Relaxed structures: CsCdF3

Biaxial strain was applied to CsCdF3 in the (111) plane. Positive strain is tensile. Indices refer to the conventional cell of the ordered crystal (Pm-3m). The atoms and the rest of the lattice relaxed, so that the only stress is the imposed one.

CsCdF3 (Pm-3m), +1% biaxial strain in the (111) plane, relaxed in PBE (Quantum ESPRESSO):
{"group": "R-3m", "cell": {"a": 6.511, "c": 7.819}, "sites": [["Cd", "3b", 0, 0, 0.5], ["Cs", "3a", 0, 0, 0], ["F", "9e", 0, 0.5, 0]]}

CsCdF3 (Pm-3m), +1% biaxial strain in the (111) plane, relaxed in PBEsol (GPAW):
{"group": "R-3m", "cell": {"a": 6.367, "c": 7.637}, "sites": [["Cd", "3b", 0, 0, 0.5], ["Cs", "3a", 0, 0, 0], ["F", "9e", 0, 0.5, 0]]}

CsCdF3 (Pm-3m), +1% biaxial strain in the (111) plane, relaxed in r2SCAN (VASP):
{"group": "R-3m", "cell": {"a": 6.41, "c": 7.695}, "sites": [["Cd", "3b", 0, 0, 0.5], ["Cs", "3a", 0, 0, 0], ["F", "9e", 0, 0.5, 0]]}

CsCdF3 (Pm-3m), +1% biaxial strain in the (111) plane, relaxed in LDA (SIESTA):
{"group": "R-3m", "cell": {"a": 6.271, "c": 7.52}, "sites": [["Cd", "3b", 0, 0, 0.5], ["Cs", "3a", 0, 0, 0], ["F", "9e", 0, 0.5, 0]]}

CsCdF3 (Pm-3m), +2% biaxial strain in the (111) plane, relaxed in PBE (Quantum ESPRESSO):
{"group": "R-3m", "cell": {"a": 6.576, "c": 7.747}, "sites": [["Cd", "3b", 0, 0, 0.5], ["Cs", "3a", 0, 0, 0], ["F", "9e", 0, 0.5, 0]]}

CsCdF3 (Pm-3m), +2% biaxial strain in the (111) plane, relaxed in PBEsol (GPAW):
{"group": "R-3m", "cell": {"a": 6.43, "c": 7.561}, "sites": [["Cd", "3b", 0, 0, 0.5], ["Cs", "3a", 0, 0, 0], ["F", "9e", 0, 0.5, 0]]}

CsCdF3 (Pm-3m), +2% biaxial strain in the (111) plane, relaxed in r2SCAN (VASP):
{"group": "R-3m", "cell": {"a": 6.473, "c": 7.618}, "sites": [["Cd", "3b", 0, 0, 0.5], ["Cs", "3a", 0, 0, 0], ["F", "9e", 0, 0.5, 0]]}

CsCdF3 (Pm-3m), +2% biaxial strain in the (111) plane, relaxed in LDA (SIESTA):
{"group": "R-3m", "cell": {"a": 6.333, "c": 7.436}, "sites": [["Cd", "3b", 0, 0, 0.5], ["Cs", "3a", 0, 0, 0], ["F", "9e", 0, 0.5, 0]]}

CsCdF3 (Pm-3m), +3% biaxial strain in the (111) plane, relaxed in PBE (Quantum ESPRESSO):
{"group": "R-3m", "cell": {"a": 6.64, "c": 7.678}, "sites": [["Cd", "3b", 0, 0, 0.5], ["Cs", "3a", 0, 0, 0], ["F", "9e", 0, 0.5, 0]]}

CsCdF3 (Pm-3m), +3% biaxial strain in the (111) plane, relaxed in PBEsol (GPAW):
{"group": "R-3m", "cell": {"a": 6.493, "c": 7.487}, "sites": [["Cd", "3b", 0, 0, 0.5], ["Cs", "3a", 0, 0, 0], ["F", "9e", 0, 0.5, 0]]}

CsCdF3 (Pm-3m), +3% biaxial strain in the (111) plane, relaxed in r2SCAN (VASP):
{"group": "R-3m", "cell": {"a": 6.537, "c": 7.545}, "sites": [["Cd", "3b", 0, 0, 0.5], ["Cs", "3a", 0, 0, 0], ["F", "9e", 0, 0.5, 0]]}

CsCdF3 (Pm-3m), +3% biaxial strain in the (111) plane, relaxed in LDA (SIESTA):
{"group": "R-3m", "cell": {"a": 6.395, "c": 7.359}, "sites": [["Cd", "3b", 0, 0, 0.5], ["Cs", "3a", 0, 0, 0], ["F", "9e", 0, 0.5, 0]]}

CsCdF3 (Pm-3m), +3% biaxial strain in the (111) plane, other dimensions held, relaxed in PBE (Quantum ESPRESSO):
{"group": "R-3m", "cell": {"a": 6.64, "c": 7.896}, "sites": [["Cd", "3b", 0, 0, 0.5], ["Cs", "3a", 0, 0, 0], ["F", "9e", 0, 0.5, 0]]}

CsCdF3 (Pm-3m), +3% biaxial strain in the (111) plane, other dimensions held, relaxed in PBEsol (GPAW):
{"group": "R-3m", "cell": {"a": 6.493, "c": 7.721}, "sites": [["Cd", "3b", 0, 0, 0.5], ["Cs", "3a", 0, 0, 0], ["F", "9e", 0, 0.5, 0]]}

CsCdF3 (Pm-3m), +3% biaxial strain in the (111) plane, other dimensions held, relaxed in r2SCAN (VASP):
{"group": "R-3m", "cell": {"a": 6.537, "c": 7.773}, "sites": [["Cd", "3b", 0, 0, 0.5], ["Cs", "3a", 0, 0, 0], ["F", "9e", 0, 0.5, 0]]}

CsCdF3 (Pm-3m), +3% biaxial strain in the (111) plane, other dimensions held, relaxed in LDA (SIESTA):
{"group": "R-3m", "cell": {"a": 6.395, "c": 7.604}, "sites": [["Cd", "3b", 0, 0, 0.5], ["Cs", "3a", 0, 0, 0], ["F", "9e", 0, 0.5, 0]]}
